Relaxed structures: Mo2SeTe3

One point defect at a time was put into Mo2SeTe3: Mo-on-Se antisite; Te vacancy (site 1 of 3). The perfect cell has 24 atoms. Its lattice was held, and the atoms relaxed.

A neutral Mo-on-Se antisite in Mo2SeTe3 (P3m1), 24-atom cell, relaxed in rev-vdW-DF2 (VASP):
{"group": "P3m1", "cell": {"a": 6.951, "c": 13.794}, "sites": [["Mo", "1a", 0, 0, 0.1197], ["Mo", "1a", 0, 0, 0.7572], ["Mo", "1c", "2/3", "1/3", 0.2336], ["Mo", "3d", 0.1596, 0.3193, 0.2315], ["Mo", "3d", 0.5008, 0.0017, 0.7597], ["Se", "3d", 0.0004, 0.5002, 0.1186], ["Te", "1a", 0, 0, 0.3763], ["Te", "1c", "2/3", "1/3", 0.6256], ["Te", "1c", "2/3", "1/3", 0.8934], ["Te", "3d", 0.1649, 0.3297, 0.8922], ["Te", "3d", 0.1676, 0.3352, 0.6255], ["Te", "3d", 0.5013, 0.0026, 0.3707]]}

A neutral Te vacancy (site 1 of 3) in Mo2SeTe3 (P3m1), 24-atom cell, spin-polarized, relaxed in rev-vdW-DF2 (VASP):
{"group": "P3m1", "cell": {"a": 6.951, "c": 13.794}, "sites": [["Mo", "1a", 0, 0, 0.7553], ["Mo", "1c", "2/3", "1/3", 0.2384], ["Mo", "3d", 0.0004, 0.5002, 0.7547], ["Mo", "3d", 0.1609, 0.3219, 0.2389], ["Se", "1a", 0, 0, 0.1213], ["Se", "3d", 0.0072, 0.5036, 0.1244], ["Te", "1c", "2/3", "1/3", 0.6219], ["Te", "1c", "2/3", "1/3", 0.888], ["Te", "3d", 0.1662, 0.3324, 0.6216], ["Te", "3d", 0.1669, 0.3337, 0.8882], ["Te", "3d", 0.5007, 0.0013, 0.3729]]}
